Mn2Fe3Pt3Ni4 (Pm)

This crystal was built from Fe5Pt3Ni4 (Pm; itself made from Fe3Pt by substitution) by replacing 40% of the Fe by Mn in an ordered pattern.

How was it computed?
We optimised the atoms and lattice with plane-wave PBEsol in our DFT code, keeping the symmetry. We then ran r2SCAN (VASP) on the result. For comparison we relaxed it with the machine-learned potential PET-OMat-S.

Computing times, on virtual CPUs of a shared Intel Xeon (Granite Rapids) server
Method | k-points | One run
PBEsol (our DFT code) | 7×9×4 | 91 s on 16 CPUs
r2SCAN (VASP) | 7×9×4 | not given
PET-OMat-S | n/a | under 1 s on 1 CPU
One run is the wall time to compute the 12-atom cell from scratch, at fixed geometry with those k-points, plus any analysis of its bands, orbitals and charges, which differs between methods.

The formation energy's elemental references include antiferromagnetic fcc Mn. Bulk Mn2Fe3Pt3Ni4 was computed with parallel spins. At its relaxed geometry under PBEsol, one antiparallel start ends within 15 meV per magnetic atom, so the true order is left open.

Where are the atoms?
Monoclinic, Pm (No. 6), with a = 5.174 Å, b = 3.638 Å, c = 8.203 Å, β = 108.4°
Mn 1a (0.504, 0, 0.002), 1b (0.502, 1/2, 0.499)
Fe 1b (0.147, 1/2, 0.825), 1a (0.839, 0, 0.676), 1b (0.003, 1/2, 0.489)
Ni 1b (0.333, 1/2, 0.164), 1b (0.664, 1/2, 0.836), 1a (0.167, 0, 0.333), 1b (0.833, 1/2, 0.168)
Pt 1a (0.003, 0, 0.005), 1a (0.334, 0, 0.666), 1a (0.670, 0, 0.336)

What is known of its stability?
At 0 K, PET-OMat-S finds no imaginary vibration in a supercell of 48 atoms. Its PBEsol energy of mixing from Fe5Pt3Ni4 and Mn5Pt3Ni4 in the Pm structure is −7 meV/atom.

What does the calculation predict?
Property | Method and value
Formation energy (eV/atom) | PBEsol gives −0.102, PET-OMat-S gives −0.162
Spin moment per atom (μB) | PBEsol gives 1.43, r2SCAN gives 1.66
Volume per atom (Å³) | PBEsol gives 12.21, PET-OMat-S gives 11.83
Bulk modulus (GPa) | PET-OMat-S gives 281

It has no band gap in PBEsol.